HfZrZn2 (P4mm)

This crystal was built from HfZrCd2 (P4mm; itself made from HfCd by substitution) by replacing Cd by Zn.

Structure relaxed by PBE in the program ABINIT. Relaxed separately: the machine-learned potential PET-MAD-S 1.6 and LDA (GPAW).

Computing times, on virtual CPUs of a shared server
Method | k-points | One run
PBE (ABINIT) | 12×12×4 | 2.1 min on 6 CPUs
LDA (GPAW) | 12×12×4 | not given
PET-MAD-S 1.6 | n/a | under 1 s on 1 CPU
One run is the wall time to compute the 4-atom cell from scratch, at fixed geometry with those k-points, plus any analysis of its bands, orbitals and charges, which differs between methods.

The density of states is a broadened average over interpolated bands, and can be 20% or more from the value at the Fermi level itself. In a related crystal, the mean Fermi velocity still moved on a denser k-mesh. The Fermi velocity is from interpolated bands, which at times puts it 10 to 20% too low.

The crystal is tetragonal (P4mm). Its primitive cell in POSCAR format:
HfZrZn2
1.0
3.0692 0 0
0 3.0692 0
0 0 7.9244
Zr Zn Hf
1 2 1
Direct
0 0 0.8561
0 0 0.4009
0.5 0.5 0.5968
0.5 0.5 0.1463

Property | Method and value
Formation energy (eV/atom) | PBE gives −0.157, PET-MAD-S 1.6 gives −0.178, LDA gives −0.175
Volume per atom (Å³) | PBE gives 18.66, PET-MAD-S 1.6 gives 18.30, LDA gives 17.12
Bulk modulus (GPa) | PET-MAD-S 1.6 gives 91
Density of states at E_F (states/eV per atom) | PBE gives 0.69, LDA gives 0.65
Highest phonon at Γ (cm⁻¹) | PET-MAD-S 1.6 gives 173
Mean Fermi velocity (10⁵ m/s) | PBE gives 3.7, LDA gives 3.9

It has no band gap in PBE, and the states at the Fermi level are mainly Zr d and Hf d.

At 0 K, PBE in the program VASP finds no imaginary vibration at the zone centre.